Relaxed structures: InGaB2P4

The Ga and In atoms of InGaB2P4 were arranged in different patterns on the sites that they share. All patterns used one cell of 24 atoms with 6 of these sites, and the atoms and the lattice relaxed.

InGaB2P4 (C2), Amm2 order, relaxed in HSE06 (VASP):
{"group": "C2", "cell": {"a": 7.074, "b": 10.697, "c": 3.527, "beta": 90.02}, "sites": [["B", "4c", 0.2478, 0.7498, 0.4999], ["Ga", "2a", 0, 0.5013, 0], ["In", "2a", 0, 0.9994, 0], ["P", "2b", 0, 0.356, 0.5], ["P", "2b", 0, 0.8434, 0.5], ["P", "4c", 0.2428, 0.6502, 0.9999]]}

InGaB2P4 (started in C2), Amm2 order, relaxed in PBEsol (VASP):
{"group": "Amm2", "cell": {"a": 3.515, "b": 7.054, "c": 10.675}, "sites": [["B", "4e", 0.5, 0.2484, 0.7498], ["Ga", "2a", 0, 0, 0.5014], ["In", "2a", 0, 0, 0.9994], ["P", "2b", 0.5, 0, 0.3559], ["P", "2b", 0.5, 0, 0.8425], ["P", "4d", 0, 0.2427, 0.6507]]}

InGaB2P4 (started in C2), Amm2 order, relaxed in r2SCAN (VASP):
{"group": "Amm2", "cell": {"a": 3.536, "b": 7.097, "c": 10.708}, "sites": [["B", "4e", 0.5, 0.2472, 0.2503], ["Ga", "2a", 0, 0, 0.4986], ["In", "2a", 0, 0, 0.0005], ["P", "2b", 0.5, 0, 0.1565], ["P", "2b", 0.5, 0, 0.6432], ["P", "4d", 0, 0.2425, 0.3503]]}

InGaB2P4 (P1), relaxed in PBEsol (VASP):
24
Lattice="3.5172 -3.5174 -5.3323 -3.5159 3.5184 -5.3321 3.5195 7.0388 -0.0011" pbc="T T T"
Ga 0.015 0.024 -10.655
P 1.692 3.51 -9.052
B 1.771 -1.738 -7.959
B 1.723 1.723 -7.996
B 1.775 5.304 -8.044
P 0.014 5.298 -7.041
P -0.014 1.701 -6.928
P 3.503 1.695 -6.945
P 3.502 5.337 -6.943
Ga 3.523 0.016 -5.33
In 0.016 3.548 -5.333
In 3.488 3.513 -5.326
Ga 3.503 7.033 -5.339
In 0.014 7.059 -5.334
P 1.753 0.024 -3.825
P 5.346 3.54 -3.759
P -1.818 3.508 -3.726
P 1.833 7.053 -3.692
P 1.753 3.548 -3.61
B 1.776 -1.732 -2.702
B 1.738 1.759 -2.663
B 1.779 5.311 -2.617
P 3.551 5.388 -1.602
P 0.011 1.772 -1.507

InGaB2P4 (P1), relaxed in r2SCAN (VASP):
24
Lattice="3.5384 -3.5397 -5.3451 -3.5387 3.5392 -5.3451 3.5389 7.0792 0.0004" pbc="T T T"
Ga 0.014 0.025 -10.681
P 1.699 3.53 -9.085
B 1.779 5.333 -8.058
B 1.776 -1.749 -7.979
B 1.729 1.73 -8.015
P 3.522 1.703 -6.953
P 0.011 5.329 -7.043
P -0.016 1.71 -6.935
P 3.518 5.362 -6.945
Ga 3.523 7.072 -5.35
Ga 3.54 0.015 -5.343
In 3.517 3.528 -5.339
In 0.013 3.564 -5.344
In 0.01 7.101 -5.345
P 1.763 0.024 -3.842
P 5.378 3.557 -3.773
P -1.831 3.53 -3.744
P 1.839 7.094 -3.711
P 1.767 3.57 -3.636
B 1.788 -1.744 -2.706
B 1.753 1.778 -2.669
B 1.79 5.339 -2.627
P 3.569 5.417 -1.595
P 0.01 1.784 -1.503

InGaB2P4 (C2), C2 order, relaxed in PBEsol (VASP):
{"group": "C2", "cell": {"a": 9.939, "b": 10.664, "c": 7.874, "beta": 108.41}, "sites": [["B", "4c", 0.0836, 0.5758, 0.3355], ["B", "4c", 0.0839, 0.0914, 0.3306], ["B", "4c", 0.2499, 0.0838, 0.9962], ["Ga", "2a", 0, 0.3323, 0], ["Ga", "4c", 0.168, 0.3337, 0.672], ["In", "2a", 0, 0.8347, 0], ["In", "4c", 0.1641, 0.8338, 0.6598], ["P", "2b", 0, 0.1953, 0.5], ["P", "2b", 0, 0.6699, 0.5], ["P", "4c", 0.082, 0.9928, 0.8283], ["P", "4c", 0.0842, 0.4758, 0.8381], ["P", "4c", 0.1632, 0.1861, 0.1578], ["P", "4c", 0.1709, 0.68, 0.1758], ["P", "4c", 0.2499, 0.4846, 0.5147]]}

InGaB2P4 (C2), C2 order, relaxed in r2SCAN (VASP):
{"group": "C2", "cell": {"a": 10.001, "b": 10.697, "c": 7.919, "beta": 108.4}, "sites": [["B", "4c", 0.0837, 0.0909, 0.3297], ["B", "4c", 0.0838, 0.5762, 0.3365], ["B", "4c", 0.249, 0.0838, 0.9951], ["Ga", "2a", 0, 0.3324, 0], ["Ga", "4c", 0.1676, 0.3337, 0.6716], ["In", "2a", 0, 0.8344, 0], ["In", "4c", 0.1648, 0.8337, 0.6604], ["P", "2b", 0, 0.196, 0.5], ["P", "2b", 0, 0.6714, 0.5], ["P", "4c", 0.0819, 0.9917, 0.8284], ["P", "4c", 0.0841, 0.4749, 0.8379], ["P", "4c", 0.1629, 0.1869, 0.1575], ["P", "4c", 0.1711, 0.6811, 0.176], ["P", "4c", 0.2499, 0.4836, 0.5146]]}
